Relaxed structures: NaO

Hydrostatic pressure was applied to NaO. The atoms and the lattice relaxed at each pressure.

NaO (P63/mmc), relaxed in AM05 (VASP):
{"group": "P6_3/mmc", "cell": {"a": 3.73, "c": 8.447}, "sites": [["Na", "2a", 0, 0, 0], ["Na", "2c", "1/3", "2/3", 0.25], ["O", "4f", "1/3", "2/3", 0.6588]]}

NaO (P63/mmc), relaxed in mBEEF (VASP):
{"group": "P6_3/mmc", "cell": {"a": 3.662, "c": 8.427}, "sites": [["Na", "2a", 0, 0, 0], ["Na", "2c", "1/3", "2/3", 0.25], ["O", "4f", "1/3", "2/3", 0.6571]]}

NaO (P63/mmc), at 1.5 GPa, relaxed in r2SCAN (our DFT code):
{"group": "P6_3/mmc", "cell": {"a": 3.656, "c": 8.197}, "sites": [["Na", "2a", 0, 0, 0], ["Na", "2c", "1/3", "2/3", 0.25], ["O", "4f", "1/3", "2/3", 0.6557]]}

NaO (P63/mmc), at 1.5 GPa, relaxed in PBEsol (our DFT code):
{"group": "P6_3/mmc", "cell": {"a": 3.673, "c": 8.214}, "sites": [["Na", "2a", 0, 0, 0], ["Na", "2c", "1/3", "2/3", 0.25], ["O", "4f", "1/3", "2/3", 0.6564]]}

NaO (P63/mmc), at 3 GPa, relaxed in r2SCAN (our DFT code):
{"group": "P6_3/mmc", "cell": {"a": 3.635, "c": 8.086}, "sites": [["Na", "2a", 0, 0, 0], ["Na", "2c", "1/3", "2/3", 0.25], ["O", "4f", "1/3", "2/3", 0.6545]]}

NaO (P63/mmc), at 3 GPa, relaxed in PBEsol (our DFT code):
{"group": "P6_3/mmc", "cell": {"a": 3.651, "c": 8.093}, "sites": [["Na", "2a", 0, 0, 0], ["Na", "2c", "1/3", "2/3", 0.25], ["O", "4f", "1/3", "2/3", 0.6551]]}

NaO (P63/mmc), at 4.5 GPa, relaxed in r2SCAN (our DFT code):
{"group": "P6_3/mmc", "cell": {"a": 3.616, "c": 7.986}, "sites": [["Na", "2a", 0, 0, 0], ["Na", "2c", "1/3", "2/3", 0.25], ["O", "4f", "1/3", "2/3", 0.6534]]}

NaO (P63/mmc), at 4.5 GPa, relaxed in PBEsol (our DFT code):
{"group": "P6_3/mmc", "cell": {"a": 3.631, "c": 7.984}, "sites": [["Na", "2a", 0, 0, 0], ["Na", "2c", "1/3", "2/3", 0.25], ["O", "4f", "1/3", "2/3", 0.6539]]}

NaO (P63/mmc), at 4.5 GPa, relaxed in AM05 (VASP):
{"group": "P6_3/mmc", "cell": {"a": 3.655, "c": 8.052}, "sites": [["Na", "2a", 0, 0, 0], ["Na", "2c", "1/3", "2/3", 0.25], ["O", "4f", "1/3", "2/3", 0.6546]]}
